Relaxed structures: Ru5Pt4

In Ru5Pt4, one Pt atom in 12 was replaced by Fe, Cu or Au. All runs used one cell of 27 atoms, in which the atoms and the lattice relaxed.

Fe substituting for Pt in Ru5Pt4 (I4/mmm), 1 in 12, spin-polarized, relaxed in r2SCAN:
{"group": "Imm2", "cell": {"a": 8.155, "b": 11.5, "c": 8.163}, "sites": [["Fe", "2a", 0, 0, 0.6736], ["Pt", "2a", 0, 0, 0.3265], ["Pt", "4c", 0.1752, 0.5, 0.5009], ["Pt", "4d", 0, 0.333, 0.6764], ["Pt", "4d", 0, 0.3332, 0.3251], ["Pt", "8e", 0.173, 0.1651, 0.5011], ["Ru", "2a", 0, 0, 0.9945], ["Ru", "4c", 0.1612, 0.5, 0.8407], ["Ru", "4c", 0.1656, 0.5, 0.1629], ["Ru", "4d", 0, 0.3322, 0.0008], ["Ru", "8e", 0.1599, 0.1636, 0.8366], ["Ru", "8e", 0.1605, 0.1672, 0.1603]]}

Fe substituting for Pt in Ru5Pt4 (I4/mmm), 1 in 12, spin-polarized, relaxed in PBEsol:
{"group": "Imm2", "cell": {"a": 8.105, "b": 11.431, "c": 8.114}, "sites": [["Fe", "2a", 0, 0, 0.6797], ["Pt", "2a", 0, 0, 0.3269], ["Pt", "4c", 0.1747, 0.5, 0.5007], ["Pt", "4d", 0, 0.333, 0.6757], ["Pt", "4d", 0, 0.3333, 0.3251], ["Pt", "8e", 0.1726, 0.1649, 0.5012], ["Ru", "2a", 0, 0, 0.9939], ["Ru", "4c", 0.1619, 0.5, 0.8398], ["Ru", "4c", 0.167, 0.5, 0.163], ["Ru", "4d", 0, 0.3326, 0.0004], ["Ru", "8e", 0.1598, 0.1631, 0.8355], ["Ru", "8e", 0.161, 0.1671, 0.1608]]}

Cu substituting for Pt in Ru5Pt4 (I4/mmm), 1 in 12, relaxed in r2SCAN:
{"group": "Imm2", "cell": {"a": 8.152, "b": 11.494, "c": 8.163}, "sites": [["Cu", "2a", 0, 0, 0.6693], ["Pt", "2a", 0, 0, 0.3242], ["Pt", "4c", 0.1756, 0.5, 0.5009], ["Pt", "4d", 0, 0.3326, 0.6762], ["Pt", "4d", 0, 0.3331, 0.3254], ["Pt", "8e", 0.1738, 0.1657, 0.5005], ["Ru", "2a", 0, 0, 0.9972], ["Ru", "4c", 0.1614, 0.5, 0.1622], ["Ru", "4c", 0.1617, 0.5, 0.8402], ["Ru", "4d", 0, 0.3327, 0.0013], ["Ru", "8e", 0.16, 0.1651, 0.8383], ["Ru", "8e", 0.1608, 0.1673, 0.1605]]}

Cu substituting for Pt in Ru5Pt4 (I4/mmm), 1 in 12, relaxed in PBEsol:
{"group": "Imm2", "cell": {"a": 8.111, "b": 11.439, "c": 8.121}, "sites": [["Cu", "2a", 0, 0, 0.6697], ["Pt", "2a", 0, 0, 0.3248], ["Pt", "4c", 0.1754, 0.5, 0.5006], ["Pt", "4d", 0, 0.3327, 0.6757], ["Pt", "4d", 0, 0.3332, 0.3255], ["Pt", "8e", 0.1737, 0.1658, 0.5005], ["Ru", "2a", 0, 0, 0.9979], ["Ru", "4c", 0.1617, 0.5, 0.1625], ["Ru", "4c", 0.1621, 0.5, 0.8396], ["Ru", "4d", 0, 0.3329, 0.001], ["Ru", "8e", 0.1605, 0.1653, 0.8379], ["Ru", "8e", 0.1612, 0.1672, 0.161]]}

Au substituting for Pt in Ru5Pt4 (I4/mmm), 1 in 12, relaxed in r2SCAN:
{"group": "Imm2", "cell": {"a": 8.192, "b": 11.534, "c": 8.195}, "sites": [["Au", "2a", 0, 0, 0.6711], ["Pt", "2a", 0, 0, 0.3229], ["Pt", "4c", 0.1758, 0.5, 0.4999], ["Pt", "4d", 0, 0.3332, 0.6754], ["Pt", "4d", 0, 0.3333, 0.3248], ["Pt", "8e", 0.1761, 0.1675, 0.4991], ["Ru", "2a", 0, 0, 0.0039], ["Ru", "4c", 0.1575, 0.5, 0.1608], ["Ru", "4c", 0.1609, 0.5, 0.8393], ["Ru", "4d", 0, 0.3333, 0.0001], ["Ru", "8e", 0.1609, 0.1668, 0.1606], ["Ru", "8e", 0.1622, 0.1683, 0.8407]]}

Au substituting for Pt in Ru5Pt4 (I4/mmm), 1 in 12, relaxed in PBEsol:
{"group": "Imm2", "cell": {"a": 8.148, "b": 11.478, "c": 8.15}, "sites": [["Au", "2a", 0, 0, 0.6712], ["Pt", "2a", 0, 0, 0.3232], ["Pt", "4c", 0.1755, 0.5, 0.5], ["Pt", "4d", 0, 0.3332, 0.6751], ["Pt", "4d", 0, 0.3333, 0.325], ["Pt", "8e", 0.1759, 0.1675, 0.4991], ["Ru", "2a", 0, 0, 0.0036], ["Ru", "4c", 0.1581, 0.5, 0.1612], ["Ru", "4c", 0.1613, 0.5, 0.8389], ["Ru", "4d", 0, 0.3333, 0.0001], ["Ru", "8e", 0.1613, 0.1668, 0.1611], ["Ru", "8e", 0.1626, 0.1682, 0.8402]]}

Au substituting for Pt in Ru5Pt4 (I4/mmm), 1 in 12, relaxed in HSE06:
{"group": "Imm2", "cell": {"a": 8.153, "b": 11.444, "c": 8.156}, "sites": [["Au", "2a", 0, 0, 0.6718], ["Pt", "2a", 0, 0, 0.3229], ["Pt", "4c", 0.1762, 0.5, 0.4997], ["Pt", "4d", 0, 0.3332, 0.3241], ["Pt", "4d", 0, 0.3332, 0.6758], ["Pt", "8e", 0.1768, 0.1673, 0.4993], ["Ru", "2a", 0, 0, 0.0056], ["Ru", "4c", 0.1577, 0.5, 0.1614], ["Ru", "4c", 0.161, 0.5, 0.8389], ["Ru", "4d", 0, 0.3332, 0.9996], ["Ru", "8e", 0.1611, 0.1667, 0.1604], ["Ru", "8e", 0.1631, 0.1687, 0.8404]]}
